Relaxed structures: TiTaNbC3

Films of TiTaNbC3 with (11-20) faces were cut to different thicknesses. Each has the bulk's composition, and bare surfaces. The in-plane lattice was held at the bulk's, and all atoms relaxed.

TiTaNbC3 (P3m1), relaxed in LDA:
{"group": "P3m1", "cell": {"a": 3.096, "c": 7.551}, "sites": [["C", "1a", 0, 0, 0.502], ["C", "1b", "1/3", "2/3", 0.8374], ["C", "1c", "2/3", "1/3", 0.1601], ["Nb", "1b", "1/3", "2/3", 0.3289], ["Ta", "1c", "2/3", "1/3", 0.6707], ["Ti", "1a", 0, 0, 0.001]]}

The (11-20) surface of TiTaNbC3 (P3m1), 4.6 Å film, relaxed in LDA:
18
Lattice="7.5512 0 0 0 5.3621 0 0 0 16.0954" pbc="T T F"
C 1.243 0.877 6.516
C 3.743 2.7 6.462
C 6.324 4.484 6.525
Nb 5.051 0.854 6.64
Ta 2.5 4.497 6.64
Ti 0.01 2.678 6.675
Ti 7.549 0.001 8.048
Ta 2.498 1.787 8.048
C 6.318 1.771 8.048
C 1.253 3.592 8.048
Nb 5.062 3.572 8.048
C 3.765 5.355 8.048
Ti 0.01 2.678 9.42
Nb 5.051 0.854 9.456
Ta 2.5 4.497 9.455
C 1.243 0.877 9.579
C 3.743 2.7 9.633
C 6.324 4.484 9.571

The (11-20) surface of TiTaNbC3 (P3m1), 6.2 Å film, relaxed in LDA:
24
Lattice="7.5512 0 0 0 5.3621 0 0 0 17.643" pbc="T T F"
C 1.254 0.863 6.532
C 3.753 2.704 6.476
C 6.311 4.491 6.539
Nb 5.073 0.867 6.661
Ti 0.003 2.684 6.689
Ta 2.481 4.483 6.676
Ta 2.498 1.787 7.948
Ti 7.547 0.002 8
C 6.331 1.775 8.006
C 1.236 3.588 8.02
Nb 5.057 3.572 7.964
C 3.762 5.358 8.019
C 1.236 0.906 9.623
C 3.762 2.676 9.624
Ti 7.547 2.683 9.643
C 6.331 4.456 9.637
Nb 5.057 0.891 9.679
Ta 2.498 4.468 9.695
Ti 0.003 0.003 10.954
Ta 2.481 1.802 10.967
Nb 5.073 3.548 10.982
C 6.311 1.809 11.104
C 1.254 3.544 11.111
C 3.753 0.023 11.167

The (11-20) surface of TiTaNbC3 (P3m1), 7.7 Å film, relaxed in LDA:
30
Lattice="7.5512 0 0 0 5.3621 0 0 0 19.1907" pbc="T T F"
C 1.249 0.863 6.534
C 3.75 2.7 6.479
C 6.323 4.489 6.546
Nb 5.069 0.884 6.662
Ti 0.005 2.687 6.703
Ta 2.478 4.468 6.669
Ti 7.549 0.005 8.032
Ta 2.484 1.774 7.979
C 6.329 1.781 8.024
C 1.237 3.581 8.04
Nb 5.07 3.582 7.977
C 3.763 5.359 8
C 1.236 0.905 9.595
Nb 5.041 0.89 9.595
Ti 0.001 2.681 9.595
C 3.762 2.677 9.595
Ta 2.511 4.473 9.595
C 6.331 4.458 9.595
Ti 7.549 0.005 11.159
Ta 2.484 1.774 11.211
C 6.329 1.781 11.167
C 1.237 3.581 11.151
Nb 5.07 3.582 11.214
C 3.763 5.359 11.191
Nb 5.069 0.884 12.528
Ti 0.005 2.687 12.487
Ta 2.478 4.468 12.521
C 6.323 4.489 12.644
C 1.249 0.863 12.657
C 3.75 2.7 12.712

The (11-20) surface of TiTaNbC3 (P3m1), 9.3 Å film, relaxed in LDA:
36
Lattice="7.5512 0 0 0 5.3621 0 0 0 20.7384" pbc="T T F"
C 1.25 0.858 6.534
C 3.747 2.705 6.48
C 6.318 4.494 6.542
Nb 5.07 0.87 6.64
Ti 0.003 2.686 6.679
Ta 2.484 4.478 6.651
Ti 7.55 0.005 8.034
Ta 2.486 1.78 7.973
C 6.337 1.785 8.014
C 1.234 3.58 8.029
Nb 5.066 3.575 7.98
C 3.762 5.357 8.008
C 1.237 0.901 9.6
Nb 5.054 0.891 9.585
C 3.764 2.679 9.584
Ti 7.547 2.681 9.613
Ta 2.499 4.47 9.609
C 6.329 4.463 9.603
Ti 7.547 0 11.126
Ta 2.499 1.789 11.129
C 6.329 1.782 11.135
C 1.237 3.582 11.138
Nb 5.054 3.572 11.153
C 3.764 5.36 11.155
C 1.234 0.899 12.709
C 3.762 2.676 12.73
Ti 7.55 2.686 12.704
C 6.337 4.466 12.725
Nb 5.066 0.894 12.759
Ta 2.486 4.461 12.766
Ti 0.003 0.005 14.059
Ta 2.484 1.797 14.087
Nb 5.07 3.551 14.099
C 6.318 1.813 14.196
C 1.25 3.539 14.204
C 3.747 0.024 14.258
